Li4CaSb2 (R-3m)

The starting structure is a calculated one, made by putting other elements into a structure from the Materials Project or the Crystallography Open Database and relaxing it with the learned potential PET-OMat.

We optimised the atoms and lattice with plane-wave HSE06 in our DFT code, keeping the symmetry. We then ran r2SCAN+rVV10 (VASP) on the result. For comparison we relaxed it with r2SCAN (our DFT code) and the machine-learned potential PET-MAD-S 1.6.

Computing times, on virtual CPUs of a shared AMD EPYC server
Method | k-points | One run
HSE06 (our DFT code) | 6×6×6 | 45 s on 2 CPUs
HSE06 (VASP) | 4×4×4 | not given
r2SCAN (our DFT code) | 6×6×6 | 24 s on 1 CPU
r2SCAN+rVV10 (VASP) | 6×6×6 | not given
TASK (VASP) | 6×6×6 | not given
HISS+SOC (our DFT code) | 4×4×4 | 1.7 min on 4 CPUs
PET-MAD-S 1.6 | n/a | under 1 s on 1 CPU
One run is the wall time to compute the 7-atom cell from scratch, at fixed geometry with those k-points, plus any analysis of its bands, orbitals and charges, which differs between methods. Semilocal runs correct the energies, forces and stresses of HSE06 (VASP) for a coarse k-mesh, and a single run's time leaves them out.

Spin-orbit coupling is left out of the properties listed below, though the crystal holds Sb.

Trigonal, R-3m (No. 166, hexagonal axes), with a = 4.652 Å, c = 24.310 Å
Li 6c (0, 0, 0.1356), 6c (0, 0, 0.4222)
Ca 3a (0, 0, 0)
Sb 6c (0, 0, 0.2517)

At 0 K, PBEsol in our DFT code finds no imaginary vibration at the zone centre.

Property | Method and value
Band gap (eV) | HSE06 gives 1.21, r2SCAN gives 1.11, r2SCAN+rVV10 gives 1.04
Formation energy (eV/atom) | HSE06 gives −0.867, r2SCAN gives −0.892, PET-MAD-S 1.6 gives −0.894
Volume per atom (Å³) | HSE06 gives 21.69, r2SCAN gives 21.88, PET-MAD-S 1.6 gives 21.86
Bulk modulus (GPa) | PET-MAD-S 1.6 gives 31
Harmonic-mean electron mass (m_e) | r2SCAN gives 0.378, r2SCAN+rVV10 gives 0.367
Harmonic-mean hole mass (m_e) | r2SCAN gives 0.30, r2SCAN+rVV10 gives 0.30

In HSE06 the gap is indirect; the valence edge is mainly Sb p; the conduction edge is mainly Ca d, Sb d and Li p. TASK in the program VASP disagrees on the band gap, giving 1.77 eV. PBEsol in our DFT code disagrees on the band gap, giving 0.64 eV.